Computed properties of SbBiSe2Te (R3m)

This crystal was built from SbGaSe2Te (R3m; itself made from Sb2Se2Te by substitution) by replacing Ga by Sc, then replacing Sc by Bi.

How was it computed?
The geometry is from PBE+D3(BJ) (our DFT code, 420 eV cutoff) under symmetry constraints. Single-point runs followed with the hybrid HSE06 (VASP).

Computing times, on virtual CPUs of a shared Intel Xeon (Granite Rapids) server
Method | k-points | One run
PBE+D3(BJ) (our DFT code) | 7×7×7 | 92 s on 1 CPU
r2SCAN+D3(BJ) (our DFT code) | 7×7×7 | 57 s on 1 CPU
HSE06 (VASP) | 4×4×4 | not given
One run is the wall time to compute the 5-atom cell from scratch, at fixed geometry with those k-points, plus any analysis of its bands, orbitals and charges, which differs between methods.

The HSE06 k-mesh misses a band edge, which was reached by a step of 0.08 eV along the PBE+D3(BJ) bands. Spin-orbit coupling is left out of the properties listed below, though the crystal holds Bi and Te. A review of the runs doubts the band gap from HSE06 (VASP), as the step to a band edge, which was taken from another method's bands, may not hold here.

What does the calculation predict?
Band gap (eV): HSE06 gives 0.18
Formation energy (eV/atom): PBE+D3(BJ) gives −0.279
Volume per atom (Å³): PBE+D3(BJ) gives 28.85
Bulk modulus (GPa): PBE+D3(BJ) gives 40

r2SCAN+D3(BJ) in our DFT code disagrees on the band gap, giving 0.47 eV.

What has been measured?
The measured band gap is 0.3 eV at 77 K (Xu et al., 2014; the middle of 3 reports; on samples of about this composition whose sites are disordered), while HSE06 gives 0.18 eV. The measured bulk modulus is 46.5 GPa (Zhao et al., 2017; on samples of about this composition whose sites are disordered), while PBE+D3(BJ) gives 40 GPa. The measured highest zone-centre phonon is 186.6 cm⁻¹ at 5 K (German et al., 2018; on samples of about this composition whose sites are disordered), while PBE+D3(BJ) gives 177 cm⁻¹.

What is known of its stability?
At 0 K, PBE+D3(BJ) finds no imaginary vibration at the zone centre.

Where are the atoms?
data_SbBiSe2Te
_symmetry_space_group_name_H-M 'R3m'
_symmetry_Int_Tables_number 160
_cell_length_a 4.163
_cell_length_b 4.163
_cell_length_c 28.838
_cell_angle_alpha 90
_cell_angle_beta 90
_cell_angle_gamma 120
loop_
_atom_site_label
_atom_site_fract_x
_atom_site_fract_y
_atom_site_fract_z
Bi1 0 0 0.5984
Se1 0 0 0.9988
Se2 0 0 0.7788
Sb1 0 0 0.3935
Te1 0 0 0.2015